Computed properties of Cd3Hg5S6Se2 (P3m1)

Cd3Hg5S6Se2 was modelled from Cd3Zn5S6Se2 (P3m1; itself made from ZnS by substitution) by replacing Zn by Hg.

Method
We optimised the atoms and lattice with plane-wave r2SCAN in our DFT code, keeping the symmetry. For comparison we relaxed it with the hybrid HSE06 (VASP) and PBEsol (our DFT code).

Computing times, on virtual CPUs of a shared AMD EPYC server
Method | k-points | One run
r2SCAN (our DFT code) | 7×7×1 | 1.8 min on 1 CPU
PBEsol (our DFT code) | 7×7×1 | 63 s on 1 CPU
r2SCAN+D3(BJ) (GPAW) | 7×7×1 | not given
HLE17 (VASP) | 7×7×1 | not given
sX-LDA (VASP) | 4×4×1 | not given
HSE06 (VASP) | 4×4×1 | not given
One run is the wall time to compute the 16-atom cell from scratch, at fixed geometry with those k-points, plus any analysis of its bands, orbitals and charges, which differs between methods. Semilocal runs correct the energies, forces and stresses of HSE06 (VASP) for a coarse k-mesh, and a single run's time leaves them out.

Spin-orbit coupling is left out of the properties listed below, though the crystal holds Hg. The formation energy's elemental references include the S8 molecule. The HSE06 k-mesh is coarse, which can put its gap about 0.1 eV off.

Structure
The crystal is trigonal, P3m1 (No. 156), with a = 4.222 Å, c = 27.619 Å. Its sites are S 1a (0, 0, 0.5922), 1c (2/3, 1/3, 0.9679), 1c (2/3, 1/3, 0.3477), 1b (1/3, 2/3, 0.8448), 1b (1/3, 2/3, 0.4712), 1a (0, 0, 0.0910); Hg 1b (1/3, 2/3, 0.1207), 1a (0, 0, 0.9976), 1c (2/3, 1/3, 0.8748), 1c (2/3, 1/3, 0.2552), 1b (1/3, 2/3, 0.3781); Se 1b (1/3, 2/3, 0.2178), 1c (2/3, 1/3, 0.7173); Cd 1b (1/3, 2/3, 0.7527), 1a (0, 0, 0.4999), 1c (2/3, 1/3, 0.6212).

Properties
Property | r2SCAN | HSE06 | PBEsol
Band gap (eV) | 0.00 | 0.45 | 0.00
Formation energy (eV/atom) | −0.441 | −0.420 | −0.352
Volume per atom (Å³) | 26.65 | 26.71 | 25.95
Bulk modulus (GPa) | n/a | n/a | 58
Harmonic-mean electron mass (m_e) | n/a | 0.067 | n/a
Harmonic-mean hole mass (m_e) | n/a | 0.22 | n/a

It has no band gap in r2SCAN.

Stability
At 0 K, r2SCAN finds no imaginary vibration at the zone centre.